Relaxed structures: ZnGeN2

In ZnGeN2, one Ge atom in 8 was replaced by Be or W. All runs used one cell of 32 atoms, in which the atoms and the lattice relaxed.

Be substituting for Ge in ZnGeN2 (Pna21), 1 in 8, relaxed in r2SCAN:
32
Lattice="-5.4084 -0.0059 -5.1654 5.4126 0.0014 -5.1698 -0.0022 -6.3681 -5.1704" pbc="T T T"
N 0.522 -5.489 -13.487
Ge -0.403 -3.946 -12.95
N -3.069 -5.672 -11.057
N 2.345 -5.654 -11.061
N -0.37 -3.903 -11.069
Zn 0.438 -5.619 -10.345
Zn 3.215 -3.959 -10.347
Zn -2.288 -3.949 -10.348
Ge 0.422 -2.39 -10.341
N 0.364 -2.476 -8.489
N -2.324 -0.711 -8.475
N 0.523 -5.476 -8.318
N -2.178 -4.07 -8.319
N 3.222 -4.06 -8.321
Ge -3.121 -5.572 -7.754
Ge 2.293 -5.569 -7.754
Zn -3.205 -2.388 -7.799
Ge -0.413 -3.965 -7.702
Zn 2.228 -2.387 -7.691
Zn -0.438 -0.817 -7.692
N -0.331 -3.828 -5.872
N -3.227 -2.306 -5.75
N 2.12 -2.302 -5.706
N -0.491 -0.945 -5.71
N 4.885 -0.877 -5.745
Zn 0.435 -5.532 -5.178
Ge -2.241 -0.826 -5.17
Ge 3.095 -0.836 -5.178
Be 0.437 -2.411 -5.144
N 0.361 -2.477 -3.39
N -2.344 -0.72 -3.306
Zn -0.428 -0.831 -2.623

Be substituting for Ge in ZnGeN2 (Pna21), 1 in 8, relaxed in PBEsol:
32
Lattice="-5.4041 -0.0056 -5.1643 5.4078 0.0024 -5.1681 -0.0028 -6.3509 -5.1682" pbc="T T T"
N 0.513 -5.482 -13.491
Ge -0.405 -3.931 -12.949
N 2.336 -5.629 -11.051
N -0.378 -3.899 -11.061
N -3.072 -5.65 -11.046
Zn 0.437 -5.603 -10.339
Zn 3.213 -3.95 -10.341
Zn -2.286 -3.937 -10.343
Ge 0.424 -2.383 -10.338
N 0.369 -2.459 -8.48
N -2.316 -0.717 -8.467
N 0.514 -5.468 -8.322
N -2.183 -4.05 -8.325
N 3.212 -4.039 -8.327
Ge -3.122 -5.557 -7.752
Ge 2.287 -5.554 -7.751
Zn -3.206 -2.381 -7.793
Ge -0.416 -3.952 -7.695
Zn 2.226 -2.379 -7.686
Zn -0.439 -0.812 -7.687
N -0.333 -3.818 -5.859
N -3.217 -2.309 -5.757
N 4.886 -0.865 -5.751
N 2.113 -2.305 -5.71
N -0.476 -0.943 -5.713
Zn 0.435 -5.515 -5.174
Ge -2.231 -0.825 -5.169
Ge 3.091 -0.836 -5.177
Be 0.435 -2.401 -5.146
N 0.366 -2.461 -3.391
N -2.335 -0.727 -3.299
Zn -0.429 -0.829 -2.618

W substituting for Ge in ZnGeN2 (Pna21), 1 in 8, spin-polarized, relaxed in r2SCAN:
32
Lattice="-5.505 0.0009 -5.2165 5.5018 -0.003 -5.2131 0.0006 -6.4474 -5.2161" pbc="T T T"
N 0.538 -5.542 -13.589
Ge -0.428 -4.046 -12.998
N -3.158 -5.71 -11.177
N 2.388 -5.749 -11.165
N -0.357 -3.947 -11.134
Zn 0.475 -5.646 -10.438
Zn -2.271 -4.04 -10.438
Zn 3.199 -4.034 -10.427
Ge 0.424 -2.419 -10.419
N -2.396 -0.71 -8.563
N 0.362 -2.528 -8.542
N 0.544 -5.563 -8.406
N -2.228 -4.135 -8.4
N 3.302 -4.144 -8.381
Ge -0.443 -4.071 -7.86
Zn 2.313 -2.429 -7.851
Zn -0.481 -0.796 -7.853
Ge -3.181 -5.638 -7.819
Ge 2.321 -5.64 -7.829
Zn -3.207 -2.424 -7.809
N -0.414 -4.002 -5.994
N -3.296 -2.314 -5.758
N 2.328 -2.316 -5.807
N 5 -0.895 -5.76
N -0.622 -0.832 -5.813
W 0.435 -2.391 -5.252
Zn 0.459 -5.64 -5.205
Ge -2.382 -0.77 -5.217
Ge 3.225 -0.796 -5.214
N 0.366 -2.524 -3.263
N -2.391 -0.697 -3.348
Zn -0.468 -0.803 -2.597

W substituting for Ge in ZnGeN2 (Pna21), 1 in 8, spin-polarized, relaxed in PBEsol:
32
Lattice="-5.5063 -0.0017 -5.2167 5.5008 -0.0035 -5.2109 -0.0017 -6.4287 -5.2171" pbc="T T T"
N 0.528 -5.54 -13.596
Ge -0.435 -4.037 -13
N -3.169 -5.685 -11.17
N 2.381 -5.722 -11.156
N -0.368 -3.949 -11.129
Zn 0.478 -5.633 -10.435
Zn -2.274 -4.031 -10.434
Zn 3.2 -4.021 -10.42
Ge 0.424 -2.416 -10.42
N -2.388 -0.721 -8.552
N 0.367 -2.514 -8.537
N 0.537 -5.559 -8.413
N -2.237 -4.115 -8.407
N 3.292 -4.122 -8.386
Ge -0.448 -4.061 -7.862
Ge -3.187 -5.623 -7.818
Ge 2.316 -5.625 -7.828
Zn -3.211 -2.418 -7.81
Zn 2.305 -2.424 -7.842
Zn -0.481 -0.798 -7.85
N -0.413 -3.984 -5.984
N -3.293 -2.32 -5.769
N 2.314 -2.317 -5.805
N 5.006 -0.884 -5.773
N -0.616 -0.835 -5.815
W 0.432 -2.379 -5.258
Zn 0.458 -5.622 -5.202
Ge -2.386 -0.771 -5.214
Ge 3.228 -0.794 -5.21
N 0.376 -2.512 -3.282
N -2.384 -0.707 -3.338
Zn -0.468 -0.805 -2.601
